Relaxed structures: Cd2ZnTe3

The amount of Bi in Cd2ZnTe3 was varied, by putting it in place of one Cd atom (site 1 of 3) in cells of 36, 24 and 12 atoms. In each cell the atoms and the lattice relaxed.

Cd2ZnTe3 (C2), relaxed in r2SCAN:
{"group": "C2", "cell": {"a": 14.349, "b": 6.398, "c": 9.07, "beta": 108.63}, "sites": [["Cd", "2a", 0, 0.3348, 0], ["Cd", "2b", 0, 0.3335, 0.5], ["Cd", "4c", 0.1667, 0.8329, 0.8293], ["Te", "4c", 0.0087, 0.0699, 0.2551], ["Te", "4c", 0.168, 0.5993, 0.0951], ["Te", "4c", 0.1729, 0.5808, 0.5758], ["Zn", "4c", 0.1695, 0.8329, 0.3393]]}

Cd2ZnTe3 (C2), relaxed in r2SCAN+D3(BJ)-ATM:
{"group": "C2", "cell": {"a": 14.282, "b": 6.367, "c": 9.027, "beta": 108.64}, "sites": [["Cd", "2a", 0, 0.3349, 0], ["Cd", "2b", 0, 0.3337, 0.5], ["Cd", "4c", 0.1667, 0.8327, 0.8293], ["Te", "4c", 0.0087, 0.0699, 0.2552], ["Te", "4c", 0.1681, 0.5994, 0.0953], ["Te", "4c", 0.173, 0.5808, 0.5757], ["Zn", "4c", 0.1695, 0.8329, 0.3393]]}

Bi substituting for Cd (site 1 of 3) in Cd2ZnTe3 (C2), 8.33% Bi, relaxed in r2SCAN:
36
Lattice="-4.2523 -3.2111 -8.6457 2.9696 6.3605 -8.6901 7.2131 -9.5652 -0.0884" pbc="T T T"
Te 0.634 0.54 -16.267
Te 5.247 -5.89 -15.179
Zn 0.032 2.162 -14.254
Te 2.175 -2.648 -13.724
Cd 4.424 -4.24 -13.048
Te 6.719 -2.676 -12.445
Te -0.577 0.497 -12.27
Zn 1.537 -1.001 -11.716
Te 3.566 -5.923 -10.947
Te 3.607 0.481 -10.926
Cd 5.915 -1.048 -10.283
Cd 5.818 -7.452 -10.176
Bi -0.816 -4.746 -10.018
Te 0.791 -8.85 -9.583
Te 7.979 -5.733 -9.601
Te 0.975 -2.426 -9.483
Cd 2.867 -10.634 -8.79
Cd 3.045 -4.243 -8.703
Cd 2.833 2.091 -8.693
Te 5.204 -2.539 -7.983
Te 5.029 -8.956 -7.916
Cd -0.002 -7.385 -7.262
Cd 7.304 -4.297 -7.245
Cd -0.04 -1.079 -7.147
Te 2.315 -5.931 -6.535
Te 2.278 0.408 -6.474
Zn 4.455 -1.007 -5.946
Zn 4.39 -7.455 -5.805
Te 6.489 -5.962 -5.1
Te -0.842 -2.665 -4.945
Cd 1.433 -4.27 -4.42
Cd 1.486 1.979 -4.242
Te 3.862 -2.81 -4.078
Zn 5.837 -4.304 -3.117
Zn 5.801 -10.568 -2.98
Te 0.705 0.35 -2.08

Bi substituting for Cd (site 1 of 3) in Cd2ZnTe3 (C2), 8.33% Bi, relaxed in PBEsol:
36
Lattice="-4.2181 -3.1921 -8.5719 2.9427 6.3023 -8.6068 7.1349 -9.4752 -0.0902" pbc="T T T"
Te 0.619 0.519 -16.124
Te 5.177 -5.841 -15.047
Zn 0.025 2.139 -14.125
Te 2.151 -2.629 -13.608
Cd 4.379 -4.203 -12.93
Te 6.654 -2.66 -12.326
Te -0.578 0.49 -12.157
Zn 1.519 -1 -11.616
Te 3.518 -5.866 -10.847
Te 3.574 0.46 -10.821
Cd 5.858 -1.052 -10.181
Cd 5.749 -7.382 -10.087
Bi -0.891 -4.652 -9.96
Te 0.773 -8.788 -9.498
Te 7.894 -5.686 -9.509
Te 0.966 -2.404 -9.395
Cd 2.842 -10.536 -8.699
Cd 3.007 -4.21 -8.623
Cd 2.808 2.062 -8.623
Te 5.145 -2.527 -7.906
Te 4.973 -8.873 -7.847
Cd -0.006 -7.33 -7.209
Cd 7.226 -4.265 -7.174
Cd -0.042 -1.077 -7.083
Te 2.281 -5.881 -6.48
Te 2.25 0.406 -6.421
Zn 4.412 -0.992 -5.895
Zn 4.339 -7.388 -5.751
Te 6.418 -5.905 -5.044
Te -0.835 -2.652 -4.905
Cd 1.411 -4.247 -4.377
Cd 1.484 1.971 -4.216
Te 3.81 -2.787 -4.048
Zn 5.775 -4.258 -3.076
Zn 5.738 -10.495 -2.958
Te 0.714 0.344 -2.063

Bi substituting for Cd (site 1 of 3) in Cd2ZnTe3 (C2), 8.33% Bi, relaxed in r2SCAN+D3(BJ)-ATM:
36
Lattice="-4.2262 -3.196 -8.6026 2.9606 6.3271 -8.65 7.1727 -9.5126 -0.0927" pbc="T T T"
Te 0.628 0.538 -16.184
Te 5.221 -5.85 -15.113
Zn 0.033 2.157 -14.182
Te 2.172 -2.63 -13.661
Cd 4.411 -4.212 -12.984
Te 6.699 -2.66 -12.39
Te -0.572 0.497 -12.21
Zn 1.534 -0.991 -11.666
Te 3.546 -5.886 -10.897
Te 3.595 0.478 -10.874
Cd 5.893 -1.044 -10.238
Cd 5.786 -7.412 -10.129
Bi -0.783 -4.75 -9.96
Te 7.935 -5.697 -9.563
Te 0.79 -8.799 -9.542
Te 0.969 -2.407 -9.444
Cd 2.853 -10.582 -8.76
Cd 3.029 -4.212 -8.663
Cd 2.816 2.08 -8.656
Te 4.998 -8.907 -7.881
Te 5.184 -2.524 -7.948
Cd -0.004 -7.343 -7.232
Cd 7.27 -4.279 -7.209
Cd -0.043 -1.08 -7.116
Te 2.304 -5.897 -6.506
Te 2.264 0.405 -6.447
Zn 4.435 -0.992 -5.928
Zn 4.367 -7.412 -5.781
Te 6.461 -5.937 -5.076
Te -0.839 -2.652 -4.919
Cd 1.424 -4.247 -4.398
Cd 1.487 1.957 -4.213
Te 3.841 -2.791 -4.074
Zn 5.807 -4.279 -3.113
Zn 5.78 -10.511 -2.967
Te 0.729 0.326 -2.06

Bi substituting for Cd (site 1 of 3) in Cd2ZnTe3 (C2), 12.5% Bi, relaxed in r2SCAN:
24
Lattice="-7.2497 -3.2048 0.0768 -4.2478 3.1825 -8.6552 2.9866 -6.3974 -8.7447" pbc="T T T"
Cd -4.229 -4.281 -15.87
Te -1.95 -2.766 -15.161
Te -5.078 -5.865 -13.654
Cd -2.763 -1.159 -12.96
Te -7.802 -2.658 -12.297
Zn -5.676 -4.119 -11.686
Te -3.563 -2.806 -10.829
Cd -8.569 -1.059 -10.092
Bi -0.797 -4.629 -10.024
Te -6.44 0.699 -9.484
Te -6.246 -5.535 -9.439
Cd -4.358 -7.515 -8.665
Cd -4.324 -1.061 -8.733
Te -9.384 -2.573 -7.842
Te -2.269 -5.856 -7.633
Cd -7.243 -4.244 -7.066
Te -4.953 -2.695 -6.445
Zn -10.046 -1.036 -5.774
Zn -2.921 -4.215 -5.649
Te -0.77 -2.748 -5.019
Cd -5.818 -1.077 -4.293
Te -3.384 0.391 -3.941
Zn -1.398 -1.115 -3.005
Te -6.633 -2.738 -2.15

Bi substituting for Cd (site 1 of 3) in Cd2ZnTe3 (C2), 12.5% Bi, relaxed in PBEsol:
24
Lattice="-7.1838 -3.1779 0.0759 -4.2006 3.1363 -8.568 2.9588 -6.343 -8.6734" pbc="T T T"
Cd -4.189 -4.248 -15.741
Te -1.933 -2.754 -15.023
Te -5.026 -5.821 -13.545
Cd -2.711 -1.173 -12.831
Te -7.715 -2.654 -12.176
Zn -5.609 -4.115 -11.582
Te -3.504 -2.809 -10.706
Bi -0.833 -4.567 -9.976
Cd -8.477 -1.069 -9.992
Te -6.371 0.675 -9.385
Te -6.184 -5.492 -9.346
Cd -4.318 -7.459 -8.596
Cd -4.276 -1.062 -8.634
Te -9.291 -2.57 -7.768
Te -2.26 -5.795 -7.582
Cd -7.176 -4.229 -6.991
Te -4.915 -2.68 -6.382
Zn -9.949 -1.035 -5.726
Zn -2.893 -4.175 -5.597
Te -0.753 -2.74 -4.959
Cd -5.769 -1.076 -4.249
Te -3.351 0.364 -3.925
Zn -1.378 -1.111 -2.969
Te -6.569 -2.719 -2.125

Bi substituting for Cd (site 1 of 3) in Cd2ZnTe3 (C2), 12.5% Bi, relaxed in r2SCAN+D3(BJ)-ATM:
24
Lattice="-7.2058 -3.1933 0.0827 -4.2125 3.1664 -8.6093 2.971 -6.3632 -8.7022" pbc="T T T"
Cd -4.201 -4.265 -15.79
Te -1.938 -2.748 -15.086
Te -5.042 -5.835 -13.58
Cd -2.723 -1.158 -12.881
Te -7.74 -2.637 -12.231
Zn -5.62 -4.088 -11.631
Te -3.502 -2.808 -10.761
Bi -0.758 -4.631 -9.95
Cd -8.504 -1.057 -10.03
Te -6.217 -5.484 -9.394
Te -6.387 0.695 -9.436
Cd -4.284 -1.062 -8.691
Cd -4.362 -7.481 -8.631
Te -9.322 -2.561 -7.792
Te -2.274 -5.838 -7.595
Cd -7.196 -4.228 -7.015
Te -4.921 -2.676 -6.41
Zn -9.985 -1.028 -5.739
Zn -2.903 -4.19 -5.623
Te -0.757 -2.744 -4.991
Cd -5.779 -1.071 -4.261
Te -3.363 0.392 -3.923
Zn -1.388 -1.112 -2.996
Te -6.592 -2.73 -2.136

Bi substituting for Cd (site 1 of 3) in Cd2ZnTe3 (C2), 12.5% Bi, relaxed in HSE06:
24
Lattice="-7.264 -3.2098 0.0634 -4.2735 3.19 -8.6817 2.9791 -6.4141 -8.7595" pbc="T T T"
Cd -4.254 -4.29 -15.92
Te -1.984 -2.767 -15.198
Te -5.102 -5.881 -13.706
Cd -2.806 -1.155 -13
Te -7.855 -2.668 -12.335
Zn -5.716 -4.138 -11.721
Te -3.595 -2.81 -10.867
Bi -0.833 -4.61 -10.055
Cd -8.613 -1.06 -10.132
Te -6.265 -5.565 -9.456
Te -6.472 0.681 -9.506
Cd -4.345 -1.072 -8.761
Cd -4.362 -7.532 -8.684
Te -9.419 -2.589 -7.885
Te -2.265 -5.87 -7.668
Cd -7.267 -4.245 -7.103
Te -4.978 -2.699 -6.47
Zn -10.079 -1.041 -5.807
Zn -2.934 -4.229 -5.671
Te -0.78 -2.743 -5.036
Cd -5.835 -1.077 -4.316
Te -3.407 0.398 -3.936
Zn -1.408 -1.114 -2.998
Te -6.644 -2.733 -2.162

Bi substituting for Cd (site 1 of 3) in Cd2ZnTe3 (C2), 25% Bi, relaxed in r2SCAN:
12
Lattice="0.0573 -6.4111 -0.0744 -7.3872 3.2716 0.0763 2.9916 -0.1276 -8.6803" pbc="T T T"
Cd -4.256 -1.106 -8.384
Te -2.143 0.714 -7.907
Cd -0.091 -1.042 -7.136
Te -4.989 -2.91 -6.334
Zn -2.869 1.977 -5.687
Te -0.83 -2.768 -4.981
Cd 1.419 -4.42 -4.412
Te -3.491 0.188 -3.817
Zn -1.438 -1.244 -2.855
Te 0.414 -5.835 -2.18
Bi -4.207 -3.903 -2.142
Te -2.027 -2.525 -0.613

Bi substituting for Cd (site 1 of 3) in Cd2ZnTe3 (C2), 25% Bi, relaxed in PBEsol:
12
Lattice="0.0566 -6.3412 -0.0862 -7.3071 3.2361 0.0604 2.934 -0.1439 -8.551" pbc="T T T"
Cd -4.197 -1.113 -8.268
Te -2.128 0.731 -7.85
Cd -0.114 -1.018 -7.052
Te -4.951 -2.897 -6.251
Zn -2.85 1.936 -5.612
Te -0.845 -2.741 -4.928
Cd 1.374 -4.373 -4.354
Te -3.469 0.152 -3.769
Zn -1.441 -1.27 -2.799
Te 0.382 -5.78 -2.151
Bi -4.163 -3.833 -2.169
Te -2.002 -2.531 -0.576

Bi substituting for Cd (site 1 of 3) in Cd2ZnTe3 (C2), 25% Bi, relaxed in r2SCAN+D3(BJ)-ATM:
12
Lattice="0.066 -6.3763 -0.0791 -7.3516 3.2641 0.08 2.9774 -0.1382 -8.6205" pbc="T T T"
Cd -4.218 -1.099 -8.309
Te -2.126 0.733 -7.869
Cd -0.1 -1.033 -7.099
Te -4.957 -2.904 -6.284
Zn -2.85 1.963 -5.642
Te -0.82 -2.75 -4.948
Cd 1.412 -4.398 -4.391
Te -3.464 0.172 -3.789
Zn -1.42 -1.248 -2.82
Te 0.415 -5.797 -2.159
Bi -4.18 -3.868 -2.161
Te -2.02 -2.527 -0.595

Bi substituting for Cd (site 1 of 3) in Cd2ZnTe3 (C2), 25% Bi, relaxed in HSE06:
12
Lattice="0.0541 -6.4223 -0.0663 -7.4003 3.2736 0.0514 2.973 -0.1155 -8.6892" pbc="T T T"
Cd -4.286 -1.098 -8.43
Te -2.165 0.707 -7.925
Cd -0.098 -1.037 -7.15
Te -5.024 -2.888 -6.369
Zn -2.901 2.003 -5.71
Te -0.84 -2.766 -4.999
Cd 1.404 -4.418 -4.405
Te -3.523 0.202 -3.826
Zn -1.46 -1.243 -2.864
Te 0.419 -5.851 -2.183
Bi -4.222 -3.922 -2.125
Te -2.031 -2.542 -0.616
